Relaxed structures: Pd2Si

In Pd2Si, every Pd atom was replaced by Ni or Pt. Each began in the structure of Pd2Si, and the atoms and the lattice relaxed within its symmetry.

Pt2Si (Fm-3m), relaxed in PBE (VASP):
{"group": "Fm-3m", "cell": {"a": 5.74}, "sites": [["Pt", "8c", 0.25, 0.25, 0.25], ["Si", "4a", 0, 0, 0]]}

Ni2Si (Fm-3m), held on the lattice of Pd2Si, spin-polarized, relaxed in PBE (VASP):
{"group": "Fm-3m", "cell": {"a": 5.73}, "sites": [["Ni", "8c", 0.25, 0.25, 0.25], ["Si", "4a", 0, 0, 0]]}
